Relaxed structures: U3Sb4

Biaxial strain was applied to U3Sb4 in the (111) plane. Positive strain is tensile. The atoms and the rest of the lattice relaxed, so that the only stress is the imposed one.

U3Sb4 (I-43d), +0.8% biaxial strain in the (111) plane, spin-polarized, relaxed in PBEsol:
{"group": "R3c", "cell": {"a": 12.763, "c": 7.698}, "sites": [["Sb", "6a", 0, 0, 0.3408], ["Sb", "18b", 0.1138, 0.3868, 0.3862], ["U", "18b", 0.0417, 0.2083, 0.0835]]}

U3Sb4 (I-43d), +1.6% biaxial strain in the (111) plane, spin-polarized, relaxed in PBEsol:
{"group": "R3c", "cell": {"a": 12.865, "c": 7.644}, "sites": [["Sb", "6a", 0, 0, 0.3412], ["Sb", "18b", 0.1141, 0.3871, 0.386], ["U", "18b", 0.0417, 0.2083, 0.0836]]}

U3Sb4 (I-43d), +2.4% biaxial strain in the (111) plane, spin-polarized, relaxed in PBEsol:
{"group": "R3c", "cell": {"a": 12.966, "c": 7.592}, "sites": [["Sb", "6a", 0, 0, 0.3414], ["Sb", "18b", 0.1144, 0.3874, 0.3857], ["U", "18b", 0.0417, 0.2082, 0.0838]]}

U3Sb4 (I-43d), +2.4% biaxial strain in the (111) plane, other dimensions held, spin-polarized, relaxed in PBEsol:
{"group": "R3c", "cell": {"a": 12.966, "c": 7.754}, "sites": [["Sb", "6a", 0, 0, 0.3413], ["Sb", "18b", 0.1141, 0.3868, 0.3861], ["U", "18b", 0.0416, 0.2082, 0.0835]]}
